Relaxed structures: Al3N2P

One point defect at a time was put into Al3N2P: Al vacancy (next to 4 N); P vacancy. The perfect cell has 54 atoms. Its lattice was held, and the atoms relaxed.

Al3N2P (I-4m2), relaxed in r2SCAN:
{"group": "I-4m2", "cell": {"a": 3.375, "c": 13.881}, "sites": [["Al", "2a", 0, 0, 0], ["Al", "4e", 0, 0, 0.3592], ["N", "4f", 0, 0.5, 0.5685], ["P", "2c", 0, 0.5, 0.25]]}

Al3N2P (I-4m2), relaxed in r2SCAN+D4:
{"group": "I-4m2", "cell": {"a": 3.367, "c": 13.825}, "sites": [["Al", "2a", 0, 0, 0], ["Al", "4e", 0, 0, 0.3593], ["N", "4f", 0, 0.5, 0.5684], ["P", "2c", 0, 0.5, 0.25]]}

A neutral Al vacancy (next to 4 N) in Al3N2P (I-4m2), 54-atom cell, relaxed in r2SCAN:
{"group": "I-4m2", "cell": {"a": 10.124, "c": 13.881}, "sites": [["Al", "4f", 0, 0.5, 0.1074], ["Al", "8h", 0.1651, 0.3349, 0.25], ["Al", "8i", 0, 0.1607, 0.7499], ["Al", "8i", 0, 0.1661, 0.3909], ["Al", "8i", 0, 0.1694, 0.1089], ["Al", "16j", 0.1606, 0.3354, 0.622], ["N", "4e", 0, 0, 0.3208], ["N", "8i", 0, 0.3103, 0.6797], ["N", "8i", 0, 0.3351, 0.3204], ["N", "16j", 0.1632, 0.1692, 0.1816], ["P", "2a", 0, 0, 0], ["P", "8g", 0.1735, 0.1735, 0.5], ["P", "8i", 0, 0.3339, 0.9953]]}

A neutral Al vacancy (next to 4 N) in Al3N2P (I-4m2), 54-atom cell, relaxed in PBEsol:
{"group": "I-4m2", "cell": {"a": 10.155, "c": 13.794}, "sites": [["Al", "4e", 0, 0, 0.3569], ["Al", "8g", 0.1643, 0.1643, 0.5], ["Al", "8i", 0, 0.3299, 0.3591], ["Al", "8i", 0, 0.3332, 0.6417], ["Al", "8i", 0, 0.341, 0.9999], ["Al", "16j", 0.1609, 0.1637, 0.8746], ["N", "4f", 0, 0.5, 0.572], ["N", "8i", 0, 0.1644, 0.5708], ["N", "8i", 0, 0.1881, 0.9328], ["N", "16j", 0.1623, 0.3305, 0.4325], ["P", "2c", 0, 0.5, 0.25], ["P", "8h", 0.1755, 0.3245, 0.75], ["P", "8i", 0, 0.1662, 0.244]]}

A neutral Al vacancy (next to 4 N) in Al3N2P (I-4m2), 54-atom cell, relaxed in r2SCAN+D4:
{"group": "I-4m2", "cell": {"a": 10.101, "c": 13.825}, "sites": [["Al", "4f", 0, 0.5, 0.1073], ["Al", "8h", 0.165, 0.335, 0.25], ["Al", "8i", 0, 0.1604, 0.75], ["Al", "8i", 0, 0.1662, 0.3909], ["Al", "8i", 0, 0.1694, 0.1089], ["Al", "16j", 0.1606, 0.3358, 0.6226], ["N", "4e", 0, 0, 0.321], ["N", "8i", 0, 0.3109, 0.6805], ["N", "8i", 0, 0.3351, 0.3205], ["N", "16j", 0.163, 0.1692, 0.1817], ["P", "2a", 0, 0, 0], ["P", "8g", 0.1739, 0.1739, 0.5], ["P", "8i", 0, 0.334, 0.9951]]}

A neutral P vacancy in Al3N2P (I-4m2), 54-atom cell, relaxed in r2SCAN:
{"group": "I-4m2", "cell": {"a": 10.124, "c": 13.881}, "sites": [["Al", "2b", 0, 0, 0.5], ["Al", "4e", 0, 0, 0.1445], ["Al", "8g", 0.166, 0.166, 0], ["Al", "8i", 0, 0.3324, 0.1399], ["Al", "8i", 0, 0.3326, 0.4984], ["Al", "8i", 0, 0.3677, 0.8633], ["Al", "16j", 0.1643, 0.1688, 0.6395], ["N", "4f", 0, 0.5, 0.0711], ["N", "8i", 0, 0.1638, 0.4287], ["N", "8i", 0, 0.1653, 0.0704], ["N", "16j", 0.1661, 0.331, 0.5657], ["P", "8h", 0.1673, 0.3327, 0.25], ["P", "8i", 0, 0.1873, 0.7541]]}

A neutral P vacancy in Al3N2P (I-4m2), 54-atom cell, relaxed in PBEsol:
{"group": "I-4m2", "cell": {"a": 10.155, "c": 13.794}, "sites": [["Al", "2b", 0, 0, 0.5], ["Al", "4e", 0, 0, 0.1446], ["Al", "8g", 0.1656, 0.1656, 0], ["Al", "8i", 0, 0.3321, 0.139], ["Al", "8i", 0, 0.3326, 0.4979], ["Al", "8i", 0, 0.3685, 0.8629], ["Al", "16j", 0.1643, 0.1691, 0.6385], ["N", "4f", 0, 0.5, 0.0708], ["N", "8i", 0, 0.1638, 0.4292], ["N", "8i", 0, 0.1648, 0.0703], ["N", "16j", 0.1662, 0.3318, 0.5652], ["P", "8h", 0.1674, 0.3326, 0.25], ["P", "8i", 0, 0.1878, 0.7539]]}

A neutral P vacancy in Al3N2P (I-4m2), 54-atom cell, relaxed in r2SCAN+D4:
{"group": "I-4m2", "cell": {"a": 10.101, "c": 13.825}, "sites": [["Al", "2b", 0, 0, 0.5], ["Al", "4e", 0, 0, 0.1446], ["Al", "8g", 0.1658, 0.1658, 0], ["Al", "8i", 0, 0.3324, 0.1397], ["Al", "8i", 0, 0.3327, 0.4984], ["Al", "8i", 0, 0.3676, 0.863], ["Al", "16j", 0.1644, 0.1688, 0.6394], ["N", "4f", 0, 0.5, 0.071], ["N", "8i", 0, 0.1638, 0.4288], ["N", "8i", 0, 0.1652, 0.0704], ["N", "16j", 0.1662, 0.3312, 0.5657], ["P", "8h", 0.1672, 0.3328, 0.25], ["P", "8i", 0, 0.1873, 0.7539]]}
